Tetragonal Sn3HfTi2O9 from first principles

This crystal was derived from Pb3ZrTi2O9 (P4mm; itself made from PbTiO3 by substitution) by replacing Zr by Hf, then replacing Pb by Sn.

The geometry is from PBE (our DFT code, 420 eV cutoff) under symmetry constraints. Single-point runs followed with the hybrid HSE06 (VASP). Values from the machine-learned potential SevenNet-0 follow a separate relaxation.

Computing times, on virtual CPUs of a shared Intel Xeon (Granite Rapids) server
Method | k-points | One run
PBE (our DFT code) | 7×7×2 | 88 s on 1 CPU
r2SCAN (VASP) | 7×7×2 | not given
HSE06 (VASP) | 4×4×1 | not given
SevenNet-0 | n/a | under 1 s on 1 CPU
One run is the wall time to compute the 15-atom cell from scratch, at fixed geometry with those k-points, plus any analysis of its bands, orbitals and charges, which differs between methods.

The crystal is tetragonal (P4mm). Its primitive cell in extended XYZ format, in Å:
15
Lattice="3.8869 0 0 0 3.8869 0 0 0 13.9778" pbc="T T T"
O 0 1.943 2.12
O 1.943 0 2.12
O 1.943 1.943 4.744
O 0 1.943 6.96
O 1.943 0 6.96
O 1.943 1.943 9.192
O 0 1.943 11.489
O 1.943 0 11.489
O 1.943 1.943 13.735
Ti 1.943 1.943 7.464
Ti 1.943 1.943 12.01
Hf 1.943 1.943 2.849
Sn 0 0 0.686
Sn 0 0 5.584
Sn 0 0 10.091

Property | Method and value
Band gap (eV) | PBE gives 0.97, HSE06 gives 2.02
Formation energy (eV/atom) | PBE gives −2.322, SevenNet-0 gives −2.397
Volume per atom (Å³) | PBE gives 14.08, SevenNet-0 gives 13.93
Harmonic-mean electron mass (m_e) | PBE gives 1.119
Harmonic-mean hole mass (m_e) | PBE gives 0.56
Highest TO phonon at Γ (cm⁻¹) | PBE gives 878, SevenNet-0 gives 877

In PBE the gap is indirect; the valence edge is mainly O p and Sn s; the conduction edge is mainly Ti d.

At 0 K, PBE finds it unstable, with imaginary vibration at the zone centre (down to 42i cm⁻¹).